Relaxed structures: WSeTe

The amount of Ta in WSeTe was varied, by putting it in place of one W atom (next to 6 Te) in cells of 24 and 12 atoms. In each cell the atoms and the lattice relaxed.

WSeTe (P-6m2), relaxed in LDA (SIESTA):
{"group": "P-6m2", "cell": {"a": 3.384, "c": 13.332}, "sites": [["Se", "2g", 0, 0, 0.3762], ["Te", "2h", "1/3", "2/3", 0.1403], ["W", "1a", 0, 0, 0], ["W", "1d", "1/3", "2/3", 0.5]]}

Ta substituting for W (next to 6 Te) in WSeTe (P-6m2), 12.5% Ta, relaxed in rev-vdW-DF2 (VASP):
{"group": "P-6m2", "cell": {"a": 6.853, "c": 13.673}, "sites": [["Se", "2h", "1/3", "2/3", 0.38], ["Se", "6n", 0.333, 0.1665, 0.3797], ["Ta", "1c", "1/3", "2/3", 0], ["Te", "2g", 0, 0, 0.1265], ["Te", "6n", 0.5007, 0.0013, 0.142], ["W", "1b", 0, 0, 0.5], ["W", "3j", 0.3606, 0.1803, 0], ["W", "3k", 0.5002, 0.0004, 0.5]]}

Ta substituting for W (next to 6 Te) in WSeTe (P-6m2), 25% Ta, spin-polarized, relaxed in rev-vdW-DF2 (VASP):
12
Lattice="3.423 0 0 -1.7115 2.9644 0 0 0 27.4511" pbc="T T T"
Ta 0 0 0
Te 0 1.976 1.97
Se 0 0 5.279
W 0 1.976 6.925
Se 0 0 8.57
Te 0 1.976 11.857
W 0 0 13.726
Te 0 1.976 15.594
Se 0 0 18.881
W 0 1.976 20.527
Se 0 0 22.172
Te 0 1.976 25.481

Ta substituting for W (next to 6 Te) in WSeTe (P-6m2), 25% Ta, spin-polarized, relaxed in LDA (SIESTA):
12
Lattice="3.3916 0 0 -1.6958 2.9372 0 0 0 26.8324" pbc="T T T"
Ta 0 0 0
Te 0 1.958 1.954
Se 0 0 5.112
W 0 1.958 6.76
Se 0 0 8.408
Te 0 1.958 11.549
W 0 0 13.416
Te 0 1.958 15.284
Se 0 0 18.425
W 0 1.958 20.072
Se 0 0 21.721
Te 0 1.958 24.878
